Relaxed structures: Bi2Sb4SeTe8

Biaxial strain was applied to Bi2Sb4SeTe8 in the (001) plane. Positive strain is tensile. Indices refer to the conventional cell of the ordered crystal (Cm). The atoms and the rest of the lattice relaxed, so that the only stress is the imposed one.

Bi2Sb4SeTe8 (Cm), +1.2% biaxial strain in the (001) plane, relaxed in HSE06+D3 (VASP):
{"group": "Cm", "cell": {"a": 22.5, "b": 4.327, "c": 11.289, "beta": 116.44}, "sites": [["Bi", "2a", 0.2308, 0.5, 0.8037], ["Bi", "2a", 0.2666, 0, 0.1959], ["Sb", "2a", 0.0694, 0, 0.8029], ["Sb", "2a", 0.0963, 0.5, 0.1928], ["Sb", "2a", 0.4026, 0, 0.8013], ["Sb", "2a", 0.4341, 0.5, 0.1936], ["Se", "2a", 0.1398, 0, 0.6597], ["Te", "2a", 0.0239, 0.5, 0.3565], ["Te", "2a", 0.1654, 0.5, 0.0004], ["Te", "2a", 0.1863, 0, 0.3596], ["Te", "2a", 0.311, 0.5, 0.6378], ["Te", "2a", 0.3325, 0, 0.9948], ["Te", "2a", 0.364, 0.5, 0.3625], ["Te", "2a", 0.4778, 0, 0.6411], ["Te", "2a", 0.4995, 0.5, 0.9974]]}

Bi2Sb4SeTe8 (Cm), +1.2% biaxial strain in the (001) plane, relaxed in rev-vdW-DF2 (VASP):
{"group": "Cm", "cell": {"a": 22.733, "b": 4.377, "c": 11.232, "beta": 116.86}, "sites": [["Bi", "2a", 0.2332, 0.5, 0.8006], ["Bi", "2a", 0.2704, 0, 0.2021], ["Sb", "2a", 0.0651, 0, 0.803], ["Sb", "2a", 0.0985, 0.5, 0.201], ["Sb", "2a", 0.4026, 0, 0.8037], ["Sb", "2a", 0.4312, 0.5, 0.1999], ["Se", "2a", 0.3613, 0.5, 0.3505], ["Te", "2a", 0.0002, 0, 0.0033], ["Te", "2a", 0.0239, 0.5, 0.3665], ["Te", "2a", 0.1351, 0, 0.63], ["Te", "2a", 0.1674, 0.5, 0.0048], ["Te", "2a", 0.1916, 0, 0.3704], ["Te", "2a", 0.3114, 0.5, 0.6309], ["Te", "2a", 0.3347, 0, 0.9995], ["Te", "2a", 0.4734, 0, 0.6337]]}

Bi2Sb4SeTe8 (Cm), +1.2% biaxial strain in the (001) plane, relaxed in r2SCAN+D3(BJ) (VASP):
{"group": "Cm", "cell": {"a": 22.569, "b": 4.342, "c": 11.376, "beta": 116.31}, "sites": [["Bi", "2a", 0.2338, 0.5, 0.8043], ["Bi", "2a", 0.2692, 0, 0.1972], ["Sb", "2a", 0.0663, 0, 0.8073], ["Sb", "2a", 0.0972, 0.5, 0.1972], ["Sb", "2a", 0.4038, 0, 0.8082], ["Sb", "2a", 0.4301, 0.5, 0.1961], ["Se", "2a", 0.3598, 0.5, 0.3407], ["Te", "2a", 0.0004, 0, 0.0028], ["Te", "2a", 0.0217, 0.5, 0.3577], ["Te", "2a", 0.1366, 0, 0.6384], ["Te", "2a", 0.1676, 0.5, 0.0051], ["Te", "2a", 0.189, 0, 0.3614], ["Te", "2a", 0.314, 0.5, 0.6405], ["Te", "2a", 0.3344, 0, 0.9994], ["Te", "2a", 0.476, 0, 0.6437]]}

Bi2Sb4SeTe8 (Cm), +2.4% biaxial strain in the (001) plane, relaxed in HSE06+D3 (VASP):
{"group": "Cm", "cell": {"a": 22.767, "b": 4.378, "c": 11.191, "beta": 117.05}, "sites": [["Bi", "2a", 0.2302, 0.5, 0.8028], ["Bi", "2a", 0.2672, 0, 0.1969], ["Sb", "2a", 0.0696, 0, 0.8026], ["Sb", "2a", 0.0966, 0.5, 0.194], ["Sb", "2a", 0.4026, 0, 0.8002], ["Sb", "2a", 0.4343, 0.5, 0.1936], ["Se", "2a", 0.139, 0, 0.6588], ["Te", "2a", 0.0238, 0.5, 0.3569], ["Te", "2a", 0.1658, 0.5, 0.0009], ["Te", "2a", 0.1864, 0, 0.361], ["Te", "2a", 0.311, 0.5, 0.637], ["Te", "2a", 0.3315, 0, 0.994], ["Te", "2a", 0.3646, 0.5, 0.3631], ["Te", "2a", 0.4778, 0, 0.6407], ["Te", "2a", 0.4995, 0.5, 0.9975]]}

Bi2Sb4SeTe8 (Cm), +2.4% biaxial strain in the (001) plane, relaxed in rev-vdW-DF2 (VASP):
{"group": "Cm", "cell": {"a": 23.003, "b": 4.428, "c": 11.128, "beta": 117.47}, "sites": [["Bi", "2a", 0.2329, 0.5, 0.7999], ["Bi", "2a", 0.2709, 0, 0.203], ["Sb", "2a", 0.0649, 0, 0.8028], ["Sb", "2a", 0.0985, 0.5, 0.2018], ["Sb", "2a", 0.4024, 0, 0.8025], ["Sb", "2a", 0.431, 0.5, 0.2005], ["Se", "2a", 0.3618, 0.5, 0.3514], ["Te", "2a", 0.0001, 0, 0.0033], ["Te", "2a", 0.024, 0.5, 0.3671], ["Te", "2a", 0.1348, 0, 0.6295], ["Te", "2a", 0.168, 0.5, 0.0055], ["Te", "2a", 0.1917, 0, 0.3711], ["Te", "2a", 0.3112, 0.5, 0.6296], ["Te", "2a", 0.3344, 0, 0.9991], ["Te", "2a", 0.4734, 0, 0.633]]}

Bi2Sb4SeTe8 (Cm), +2.4% biaxial strain in the (001) plane, relaxed in r2SCAN+D3(BJ) (VASP):
{"group": "Cm", "cell": {"a": 22.836, "b": 4.393, "c": 11.273, "beta": 116.91}, "sites": [["Bi", "2a", 0.2334, 0.5, 0.8033], ["Bi", "2a", 0.2697, 0, 0.1981], ["Sb", "2a", 0.066, 0, 0.8072], ["Sb", "2a", 0.0972, 0.5, 0.1982], ["Sb", "2a", 0.4037, 0, 0.8073], ["Sb", "2a", 0.4299, 0.5, 0.1966], ["Se", "2a", 0.3605, 0.5, 0.3415], ["Te", "2a", 0.0004, 0, 0.0027], ["Te", "2a", 0.0218, 0.5, 0.3583], ["Te", "2a", 0.1361, 0, 0.6378], ["Te", "2a", 0.1684, 0.5, 0.0058], ["Te", "2a", 0.189, 0, 0.3622], ["Te", "2a", 0.3139, 0.5, 0.6392], ["Te", "2a", 0.334, 0, 0.9989], ["Te", "2a", 0.476, 0, 0.6431]]}

Bi2Sb4SeTe8 (Cm), +3.6% biaxial strain in the (001) plane, relaxed in HSE06+D3 (VASP):
{"group": "Cm", "cell": {"a": 23.033, "b": 4.429, "c": 11.092, "beta": 117.66}, "sites": [["Bi", "2a", 0.2296, 0.5, 0.8018], ["Bi", "2a", 0.2679, 0, 0.198], ["Sb", "2a", 0.0699, 0, 0.8024], ["Sb", "2a", 0.0969, 0.5, 0.1956], ["Sb", "2a", 0.4028, 0, 0.799], ["Sb", "2a", 0.4346, 0.5, 0.1934], ["Se", "2a", 0.1379, 0, 0.6578], ["Te", "2a", 0.0237, 0.5, 0.3572], ["Te", "2a", 0.1664, 0.5, 0.0013], ["Te", "2a", 0.1864, 0, 0.3625], ["Te", "2a", 0.3111, 0.5, 0.6362], ["Te", "2a", 0.3303, 0, 0.9931], ["Te", "2a", 0.3651, 0.5, 0.3635], ["Te", "2a", 0.4778, 0, 0.6403], ["Te", "2a", 0.4996, 0.5, 0.9979]]}

Bi2Sb4SeTe8 (Cm), +3.6% biaxial strain in the (001) plane, relaxed in rev-vdW-DF2 (VASP):
{"group": "Cm", "cell": {"a": 23.272, "b": 4.48, "c": 11.027, "beta": 118.09}, "sites": [["Bi", "2a", 0.2327, 0.5, 0.7993], ["Bi", "2a", 0.2713, 0, 0.204], ["Sb", "2a", 0.0646, 0, 0.8024], ["Sb", "2a", 0.0983, 0.5, 0.2026], ["Sb", "2a", 0.4021, 0, 0.8011], ["Sb", "2a", 0.4309, 0.5, 0.2012], ["Se", "2a", 0.3625, 0.5, 0.3526], ["Te", "2a", 0.0241, 0.5, 0.3678], ["Te", "2a", 0.1346, 0, 0.6292], ["Te", "2a", 0.1688, 0.5, 0.0062], ["Te", "2a", 0.1916, 0, 0.3716], ["Te", "2a", 0.3109, 0.5, 0.6281], ["Te", "2a", 0.3342, 0, 0.9988], ["Te", "2a", 0.4734, 0, 0.6321], ["Te", "2a", 0.4999, 0.5, 0.003]]}

Bi2Sb4SeTe8 (Cm), +3.6% biaxial strain in the (001) plane, relaxed in r2SCAN+D3(BJ) (VASP):
{"group": "Cm", "cell": {"a": 23.104, "b": 4.445, "c": 11.168, "beta": 117.55}, "sites": [["Bi", "2a", 0.2328, 0.5, 0.8022], ["Bi", "2a", 0.2702, 0, 0.1992], ["Sb", "2a", 0.0657, 0, 0.8071], ["Sb", "2a", 0.0971, 0.5, 0.1995], ["Sb", "2a", 0.4034, 0, 0.8059], ["Sb", "2a", 0.4297, 0.5, 0.1969], ["Se", "2a", 0.3615, 0.5, 0.3426], ["Te", "2a", 0.0004, 0, 0.0025], ["Te", "2a", 0.022, 0.5, 0.359], ["Te", "2a", 0.1356, 0, 0.637], ["Te", "2a", 0.1694, 0.5, 0.0066], ["Te", "2a", 0.1892, 0, 0.3632], ["Te", "2a", 0.3137, 0.5, 0.6375], ["Te", "2a", 0.3336, 0, 0.9984], ["Te", "2a", 0.476, 0, 0.6424]]}

Bi2Sb4SeTe8 (Cm), +3.6% biaxial strain in the (001) plane, other dimensions held, relaxed in HSE06+D3 (VASP):
{"group": "Cm", "cell": {"a": 23.033, "b": 4.429, "c": 11.468, "beta": 116.67}, "sites": [["Bi", "2a", 0.2331, 0.5, 0.807], ["Bi", "2a", 0.2687, 0, 0.1909], ["Sb", "2a", 0.0672, 0, 0.8128], ["Sb", "2a", 0.0959, 0.5, 0.1958], ["Sb", "2a", 0.4048, 0, 0.8117], ["Sb", "2a", 0.4288, 0.5, 0.1922], ["Se", "2a", 0.3592, 0.5, 0.3294], ["Te", "2a", 0.0007, 0, 0.0015], ["Te", "2a", 0.0197, 0.5, 0.3485], ["Te", "2a", 0.1373, 0, 0.6471], ["Te", "2a", 0.1695, 0.5, 0.0064], ["Te", "2a", 0.1858, 0, 0.3516], ["Te", "2a", 0.3164, 0.5, 0.6508], ["Te", "2a", 0.3334, 0, 0.9986], ["Te", "2a", 0.4794, 0, 0.6557]]}

Bi2Sb4SeTe8 (Cm), +3.6% biaxial strain in the (001) plane, other dimensions held, relaxed in rev-vdW-DF2 (VASP):
{"group": "Cm", "cell": {"a": 23.272, "b": 4.48, "c": 11.417, "beta": 117.08}, "sites": [["Bi", "2a", 0.2332, 0.5, 0.8034], ["Bi", "2a", 0.2697, 0, 0.197], ["Sb", "2a", 0.0665, 0, 0.8084], ["Sb", "2a", 0.0975, 0.5, 0.1987], ["Sb", "2a", 0.4039, 0, 0.808], ["Sb", "2a", 0.4297, 0.5, 0.1955], ["Se", "2a", 0.3596, 0.5, 0.3393], ["Te", "2a", 0.0004, 0, 0.0027], ["Te", "2a", 0.0216, 0.5, 0.3575], ["Te", "2a", 0.1364, 0, 0.6384], ["Te", "2a", 0.1684, 0.5, 0.0056], ["Te", "2a", 0.1891, 0, 0.3612], ["Te", "2a", 0.3137, 0.5, 0.6409], ["Te", "2a", 0.3337, 0, 0.9985], ["Te", "2a", 0.4766, 0, 0.6448]]}

Bi2Sb4SeTe8 (Cm), +3.6% biaxial strain in the (001) plane, other dimensions held, relaxed in r2SCAN+D3(BJ) (VASP):
{"group": "Cm", "cell": {"a": 23.104, "b": 4.445, "c": 11.556, "beta": 116.53}, "sites": [["Bi", "2a", 0.2339, 0.5, 0.8074], ["Bi", "2a", 0.2684, 0, 0.1919], ["Sb", "2a", 0.0675, 0, 0.8129], ["Sb", "2a", 0.0958, 0.5, 0.1944], ["Sb", "2a", 0.4051, 0, 0.8126], ["Sb", "2a", 0.4284, 0.5, 0.1918], ["Se", "2a", 0.3584, 0.5, 0.33], ["Te", "2a", 0.0006, 0, 0.002], ["Te", "2a", 0.0195, 0.5, 0.3484], ["Te", "2a", 0.1381, 0, 0.6474], ["Te", "2a", 0.1691, 0.5, 0.0061], ["Te", "2a", 0.1862, 0, 0.3516], ["Te", "2a", 0.3164, 0.5, 0.6504], ["Te", "2a", 0.3335, 0, 0.9985], ["Te", "2a", 0.4792, 0, 0.6548]]}
